Relaxed structures: MgMoF5

One point defect at a time was put into MgMoF5: F vacancy (site 3 of 3); Mg-on-Mo antisite. The perfect cell has 28 atoms. Its lattice was held, and the atoms relaxed.

MgMoF5 (C2/c), spin-polarized, not the ground state, relaxed in r2SCAN:
{"group": "C2/c", "cell": {"a": 8.618, "b": 6.393, "c": 7.507, "beta": 115.1}, "sites": [["F", "4e", 0, 0.1414, 0.75], ["F", "8f", 0.0187, 0.3109, 0.4497], ["F", "8f", 0.2436, 0.4551, 0.8571], ["Mg", "4e", 0, 0.4783, 0.75], ["Mo", "4a", 0, 0, 0]]}

MgMoF5 (C2/c), spin-polarized, not the ground state, relaxed in PBEsol:
{"group": "C2/c", "cell": {"a": 8.623, "b": 6.401, "c": 7.484, "beta": 115.13}, "sites": [["F", "4e", 0, 0.1392, 0.75], ["F", "8f", 0.0165, 0.3102, 0.4515], ["F", "8f", 0.2446, 0.4581, 0.8598], ["Mg", "4e", 0, 0.4791, 0.75], ["Mo", "4a", 0, 0, 0]]}

A neutral F vacancy (site 3 of 3) in MgMoF5 (C2/c), 28-atom cell, spin-polarized, not the ground state, relaxed in r2SCAN:
27
Lattice="0 -6.3929 0 -1.0486 3.1964 -6.8098 8.6179 0 0.096" pbc="T T T"
Mo -1.028 -3.069 -6.786
F 2.946 2.074 -6.612
F 7.344 -1.014 -6.444
F 0.695 -2.809 -5.786
F 5.016 0.301 -5.782
Mg 2.483 -3.075 -5.163
F 2.394 -0.944 -5.053
F 6.796 2.313 -5.042
Mg 6.648 0.159 -4.864
F 4.217 -2.994 -4.397
F -0.178 0.233 -4.257
F 2.014 1.848 -3.946
F 6.306 -1.374 -3.742
Mo 1.621 -0.053 -3.359
Mo 5.911 -3.299 -3.337
F 5.69 1.05 -3.044
F 1.359 -2.067 -2.877
F 3.411 -0.277 -2.458
F 7.623 -3.516 -2.28
F 5.067 -2.347 -1.694
F 0.943 -5.376 -1.65
Mg 0.658 -3.298 -1.504
Mg 5.077 -0.202 -1.53
F 6.889 -0.218 -0.867
F 4.525 -5.162 -0.312
F 0.52 -1.795 -0.333
Mo 4.152 -3.178 0.002

A neutral F vacancy (site 3 of 3) in MgMoF5 (C2/c), 28-atom cell, spin-polarized, not the ground state, relaxed in PBEsol:
27
Lattice="0 -6.4009 0 -1.0536 3.2005 -6.7882 8.6227 0 0.1012" pbc="T T T"
Mo -1.026 -3.091 -6.774
F 2.945 2.014 -6.579
F 7.345 -1.057 -6.413
F 0.7 -2.838 -5.795
F 5.013 0.268 -5.778
Mg 2.494 -3.091 -5.168
F 2.385 -0.932 -5.04
F 6.791 2.341 -5.022
Mg 6.662 0.157 -4.865
F 4.222 -2.998 -4.365
F -0.174 0.223 -4.237
F 1.983 -4.516 -3.891
F 6.244 -1.314 -3.647
Mo 1.626 -0.031 -3.352
Mo 5.921 -3.271 -3.324
F 5.702 1.106 -3.038
F 1.369 -2.022 -2.866
F 3.415 -0.253 -2.468
F 7.638 -3.486 -2.291
F 5.064 -2.379 -1.674
F 0.939 -5.401 -1.647
Mg 5.103 -0.199 -1.57
Mg 0.69 -3.301 -1.522
F 6.896 -0.205 -0.852
F 4.498 -5.215 -0.275
F 0.473 -1.831 -0.302
Mo 4.172 -3.218 0.008

A neutral Mg-on-Mo antisite in MgMoF5 (C2/c), 28-atom cell, spin-polarized, not the ground state, relaxed in r2SCAN:
{"group": "P-1", "cell": {"a": 6.393, "b": 7.595, "c": 8.618, "alpha": 98.51, "beta": 90.0, "gamma": 114.89}, "sites": [["F", "2i", 0.0297, 0.6369, 0.8115], ["F", "2i", 0.0753, 0.0806, 0.8094], ["F", "2i", 0.156, 0.8677, 0.4329], ["F", "2i", 0.2046, 0.5276, 0.5301], ["F", "2i", 0.2389, 0.245, 0.3717], ["F", "2i", 0.2689, 0.7538, 0.126], ["F", "2i", 0.2991, 0.4689, 0.9712], ["F", "2i", 0.3548, 0.1369, 0.0608], ["F", "2i", 0.4073, 0.9202, 0.6979], ["F", "2i", 0.4646, 0.3677, 0.6825], ["Mg", "1h", 0.5, 0.5, 0.5], ["Mg", "2i", 0.0696, 0.7085, 0.6027], ["Mg", "2i", 0.4056, 0.2732, 0.8753], ["Mo", "1c", 0, 0.5, 0], ["Mo", "2i", 0.2595, 0.0061, 0.2497]]}

A neutral Mg-on-Mo antisite in MgMoF5 (C2/c), 28-atom cell, spin-polarized, not the ground state, relaxed in PBEsol:
{"group": "P-1", "cell": {"a": 6.401, "b": 7.578, "c": 8.623, "alpha": 98.6, "beta": 90.0, "gamma": 114.98}, "sites": [["F", "2i", 0.0321, 0.6333, 0.8126], ["F", "2i", 0.073, 0.0725, 0.8056], ["F", "2i", 0.1585, 0.8682, 0.4322], ["F", "2i", 0.2042, 0.5274, 0.5294], ["F", "2i", 0.2404, 0.2443, 0.3701], ["F", "2i", 0.265, 0.7519, 0.1241], ["F", "2i", 0.2937, 0.4645, 0.9708], ["F", "2i", 0.3555, 0.1363, 0.0604], ["F", "2i", 0.406, 0.9276, 0.7039], ["F", "2i", 0.4641, 0.3674, 0.6824], ["Mg", "1h", 0.5, 0.5, 0.5], ["Mg", "2i", 0.0717, 0.7111, 0.6035], ["Mg", "2i", 0.3989, 0.2657, 0.8719], ["Mo", "1c", 0, 0.5, 0], ["Mo", "2i", 0.2604, 0.0055, 0.2488]]}
